Monoclinic In5P3Sb2 from first principles

The starting structure is that of InP (F-43m), with 2/5 of the P replaced by Sb in one ordered arrangement.

How was it computed?
Structure relaxed by PBEsol in the program VASP. Relaxed separately: the machine-learned potential MACE-MPA-0 and r2SCAN+rVV10 (VASP).

Computing times, on virtual CPUs of a shared server
Method | k-points | One run
PBEsol (VASP) | 6×6×6 | 3.6 min on 2 CPUs
r2SCAN+rVV10 (VASP) | 6×6×6 | 4.1 min on 16 CPUs
MACE-MPA-0 | n/a | under 1 s on 1 CPU
One run is the wall time to compute the 10-atom cell from scratch, at fixed geometry with those k-points, plus any analysis of its bands, orbitals and charges, which differs between methods.

The formation energy's elemental references include orthorhombic P.

Where are the atoms?
The crystal is monoclinic (Cm). Its primitive cell in extended XYZ format, in Å:
10
Lattice="1.256 -4.1519 0 6.2345 4.1519 0 1.2166 2.6339 9.2531" pbc="T T T"
P 7.484 4.53 7.867
P 5.013 1.516 6.19
P 2.47 0.747 0.307
In 2.538 -1.498 9.101
In 6.085 1.841 3.911
In 5.049 3.793 7.418
In 3.599 -1.177 1.61
In 2.601 0.787 5.73
Sb 2.508 -1.507 4.175
Sb 6.19 -0.393 2.269

What does the calculation predict?
Property | Method and value
Band gap (eV) | PBEsol gives 0.00, r2SCAN+rVV10 gives 0.26
Formation energy (eV/atom) | PBEsol gives −0.119, MACE-MPA-0 gives −0.162
Volume per atom (Å³) | PBEsol gives 28.78, MACE-MPA-0 gives 30.00, r2SCAN+rVV10 gives 28.88
Bulk modulus (GPa) | MACE-MPA-0 gives 53

It has no band gap in PBEsol.

What is known of its stability?
At 0 K, MACE-MPA-0 finds no imaginary vibration in a supercell of 80 atoms.